Crystal record: Al4B2N3Sb3 (P3m1)

Al4B2N3Sb3 was derived from Al4B2N3As3 (P3m1; itself made from AlN by substitution) by replacing As by Sb.

rev-vdW-DF2: plane-wave DFT (VASP), gave the structure

Computing times, on virtual CPUs of a shared server
Method | k-points | One run
rev-vdW-DF2 (VASP) | 13×13×2 | 5 min on 8 CPUs
revTPSS (VASP) | 13×13×2 | 43 min on 2 CPUs
One run is the wall time to compute the 12-atom cell from scratch, at fixed geometry with those k-points, plus any analysis of its bands, orbitals and charges, which differs between methods.

A machine-learned potential finds that this structure, once disturbed, distorts and gains at least 118 meV per atom. The density of states is a broadened average over interpolated bands, and can be 20% or more from the value at the Fermi level itself.

data_Al4B2N3Sb3
_symmetry_space_group_name_H-M 'P3m1'
_symmetry_Int_Tables_number 156
_cell_length_a 3.109
_cell_length_b 3.109
_cell_length_c 22.772
_cell_angle_alpha 90
_cell_angle_beta 90
_cell_angle_gamma 120
loop_
_atom_site_label
_atom_site_fract_x
_atom_site_fract_y
_atom_site_fract_z
B1 0.3333 0.6667 0.4437
B2 0.6667 0.3333 0.5344
N1 0.6667 0.3333 0.5999
N2 0.3333 0.6667 0.5098
N3 0.3333 0.6667 0.71
Al1 0.6667 0.3333 0.2338
Al2 0.3333 0.6667 0.628
Al3 0.6667 0.3333 0.7401
Al4 0.3333 0.6667 0.9962
Sb1 0.6667 0.3333 0.3834
Sb2 0.3333 0.6667 0.1216
Sb3 0.6667 0.3333 0.8592

Property | rev-vdW-DF2
Formation energy (eV/atom) | −0.260
Volume per atom (Å³) | 15.88
Density of states within 0.4 eV of E_F (states/eV per atom) | 0.23

It has no band gap in rev-vdW-DF2.